Relaxed structures: SrCu2O2

The amount of Co in SrCu2O2 was varied, by putting it in place of one Cu atom in cells of 20 and 10 atoms. In each cell the atoms and the lattice relaxed.

SrCu2O2 (I41/amd), relaxed in PBEsol (VASP):
{"group": "I4_1/amd", "origin": 2, "cell": {"a": 5.419, "c": 9.779}, "sites": [["Cu", "8c", 0, 0, 0], ["O", "8e", 0, 0.25, 0.1262], ["Sr", "4b", 0, 0.25, 0.375]]}

Co substituting for Cu in SrCu2O2 (I41/amd), 12.5% Co, spin-polarized, relaxed in PBEsol (VASP):
20
Lattice="-2.7256 2.7375 -4.8985 2.6559 -2.7428 -4.8623 -5.3785 -5.4774 -0.0422" pbc="T T T"
Cu -5.43 -4.098 -8.5
Sr -2.735 -5.492 -7.327
O -2.76 -2.755 -7.334
O -0.092 -0.046 -7.298
Co -4.078 -2.742 -6.131
Cu -1.487 -2.742 -5.995
Sr -5.396 -5.489 -4.926
O -2.675 -5.519 -4.882
O -0.045 -2.754 -4.86
O -5.396 -2.729 -4.929
O -2.686 0.04 -4.923
Cu -2.726 -1.385 -3.763
Cu -2.715 -4.11 -3.682
Cu -2.717 1.368 -3.679
O -5.385 -5.467 -2.504
O -2.755 -2.701 -2.482
Sr -0.034 -2.732 -2.439
Cu -3.943 -5.479 -1.369
Cu -1.354 0 -1.23
Sr -2.695 -2.729 -0.037

Co substituting for Cu in SrCu2O2 (I41/amd), 25% Co, spin-polarized, relaxed in PBEsol (VASP):
10
Lattice="0 -5.555 0 -5.3387 0 -0.0846 -2.7443 2.7775 -4.9081" pbc="T T T"
O -8.015 0 -4.978
O -5.408 -2.778 -4.941
Cu -2.726 -1.389 -3.692
Cu -2.726 1.389 -3.692
Sr -5.388 -2.778 -2.496
O -2.775 -2.778 -2.49
O -5.381 0 -2.526
Cu -4.023 0 -1.28
Co -1.353 0 -1.238
Sr -2.658 -2.778 -0.063
